Crystal record: Cr2TiTe3S (Cm)

Cr2TiTe3S was built from Cr2TiTe4 (C2/m) by replacing 25% of the Te by S in an ordered pattern.

r2SCAN: meta-GGA DFT, gave the structure
PBEsol: plane-wave DFT, relaxed for itself
SevenNet-l3i5: machine-learned potential, relaxed for itself

Computing times, on virtual CPUs of a shared AMD EPYC server
Method | k-points | One run
r2SCAN | 9×6×9 | 3 min on 2 CPUs
PBEsol | 9×6×9 | 3.9 min on 1 CPU
r2SCAN (second run) | 9×6×9 | 4.6 min on 4 CPUs
HSE06 | 7×5×7 | 2.2 min on 12 CPUs
SevenNet-l3i5 | n/a | under 1 s on 1 CPU
PBEsol+DMFT (w2dynamics) | 10×6×10 | not given
One run is the wall time to compute the 7-atom cell from scratch, at fixed geometry with those k-points, plus any analysis of its bands, orbitals and charges, which differs between methods. DMFT's k-points and times are for primitive cells, which can have fewer atoms, and one run covers its bands and all the iterations of its loop.

r2SCAN tends to overstate a metal's moments. The formation energy's elemental references include the S8 molecule. Bulk Cr2TiTe3S was computed with parallel spins. At its relaxed geometry under PBEsol, one antiparallel start ends about 40 meV per magnetic atom higher, and no other order was tried.

Property | r2SCAN | PBEsol | SevenNet-l3i5
Formation energy (eV/atom) | −0.742 | −0.446 | −0.514
Spin moment per atom (μB) | 1.14 | 0.98 | n/a
Volume per atom (Å³) | 23.61 | 21.66 | 23.52
Bulk modulus (GPa) | n/a | 45 | 47

It has no band gap in r2SCAN, and the states at the Fermi level are mainly Ti d and Cr d. Dynamical mean-field theory (PBEsol+DMFT in w2dynamics; U = 4.5 eV and J = 0.7 eV on Cr d; U = 3.7 eV and J = 0.57 eV on Ti d; a static U of 3 eV on S p and 2 eV on Te p) describes the paramagnet at 600 K. Such results depend on U and J, and some true Mott insulators stay metals. The paramagnet is a bad metal, in which d electrons of Cr scatter too strongly to form quasiparticles, so it has no mass enhancement. It has unscreened d moments of up to 4.0 μB.

At 0 K, r2SCAN finds no imaginary vibration at the zone centre. Its r2SCAN energy of mixing from Cr2TiTe4 and Cr2TiS4 in the C2/m structure is +31 meV/atom.

data_Cr2TiTe3S
_symmetry_space_group_name_H-M 'Cm'
_symmetry_Int_Tables_number 8
_cell_length_a 14.038
_cell_length_b 3.872
_cell_length_c 6.808
_cell_angle_alpha 90
_cell_angle_beta 116.72
_cell_angle_gamma 90
loop_
_atom_site_label
_atom_site_fract_x
_atom_site_fract_y
_atom_site_fract_z
Ti1 0.9947 0 0.0262
Cr1 0.7454 0 0.7688
Cr2 0.2696 0 0.2314
S1 0.8595 0 0.1609
Te1 0.1208 0 0.7984
Te2 0.6366 0 0.3105
Te3 0.3735 0 0.7038